Relaxed structures: CdZnW2O8

Biaxial strain was applied to CdZnW2O8 in the (100) plane. Positive strain is tensile. Indices refer to the conventional cell of the ordered crystal (P2). The atoms and the rest of the lattice relaxed, so that the only stress is the imposed one.

CdZnW2O8 (P2), relaxed in PBEsol (GPAW):
{"group": "P2", "cell": {"a": 4.825, "b": 5.83, "c": 4.984, "beta": 90.95}, "sites": [["Cd", "1c", 0.5, 0.3198, 0], ["O", "2e", 0.1996, 0.0948, 0.1907], ["O", "2e", 0.219, 0.8925, 0.6917], ["O", "2e", 0.2499, 0.3758, 0.6295], ["O", "2e", 0.2511, 0.6335, 0.159], ["W", "1a", 0, 0.8183, 0], ["W", "1b", 0, 0.1768, 0.5], ["Zn", "1d", 0.5, 0.6921, 0.5]]}

CdZnW2O8 (P2), -0.8% biaxial strain in the (100) plane, relaxed in PBEsol (GPAW):
{"group": "P2", "cell": {"a": 4.866, "b": 5.78, "c": 4.946, "beta": 90.92}, "sites": [["Cd", "1c", 0.5, 0.3171, 0], ["O", "2e", 0.1986, 0.0946, 0.1901], ["O", "2e", 0.2182, 0.8929, 0.6912], ["O", "2e", 0.2492, 0.3785, 0.6301], ["O", "2e", 0.2509, 0.6314, 0.1594], ["W", "1a", 0, 0.8161, 0], ["W", "1b", 0, 0.179, 0.5], ["Zn", "1d", 0.5, 0.6929, 0.5]]}

CdZnW2O8 (P2), +0.8% biaxial strain in the (100) plane, relaxed in PBEsol (GPAW):
{"group": "P2", "cell": {"a": 4.786, "b": 5.873, "c": 5.026, "beta": 90.99}, "sites": [["Cd", "1c", 0.5, 0.3221, 0], ["O", "2e", 0.2005, 0.095, 0.1914], ["O", "2e", 0.2197, 0.8919, 0.6923], ["O", "2e", 0.2507, 0.3732, 0.6289], ["O", "2e", 0.2514, 0.6354, 0.1584], ["W", "1a", 0, 0.8205, 0], ["W", "1b", 0, 0.1747, 0.5], ["Zn", "1d", 0.5, 0.6916, 0.5]]}

CdZnW2O8 (P2), +1.6% biaxial strain in the (100) plane, relaxed in PBEsol (GPAW):
{"group": "P2", "cell": {"a": 4.748, "b": 5.92, "c": 5.066, "beta": 91.04}, "sites": [["Cd", "1c", 0.5, 0.3243, 0], ["O", "2e", 0.2013, 0.0952, 0.1921], ["O", "2e", 0.2204, 0.8914, 0.6929], ["O", "2e", 0.2514, 0.3704, 0.6287], ["O", "2e", 0.2518, 0.6374, 0.1579], ["W", "1a", 0, 0.8225, 0], ["W", "1b", 0, 0.1728, 0.5], ["Zn", "1d", 0.5, 0.6917, 0.5]]}

CdZnW2O8 (P2), +1.6% biaxial strain in the (100) plane, other dimensions held, relaxed in PBEsol (GPAW):
{"group": "P2", "cell": {"a": 4.824, "b": 5.92, "c": 5.066, "beta": 90.93}, "sites": [["Cd", "1c", 0.5, 0.3227, 0], ["O", "2e", 0.1985, 0.0953, 0.1916], ["O", "2e", 0.2176, 0.8905, 0.6925], ["O", "2e", 0.2498, 0.3688, 0.6291], ["O", "2e", 0.2508, 0.6381, 0.1569], ["W", "1a", 0, 0.8216, 0], ["W", "1b", 0, 0.1735, 0.5], ["Zn", "1d", 0.5, 0.6966, 0.5]]}
